Relaxed structures: NiO

In NiO, every Ni atom was replaced by Mg or Cd. Each began in the structure of NiO, and the atoms and the lattice relaxed within its symmetry.

CdO (Fm-3m), relaxed in LDA (Quantum ESPRESSO):
{"group": "Fm-3m", "cell": {"a": 4.649}, "sites": [["Cd", "4a", 0, 0, 0], ["O", "4b", 0, 0, 0.5]]}
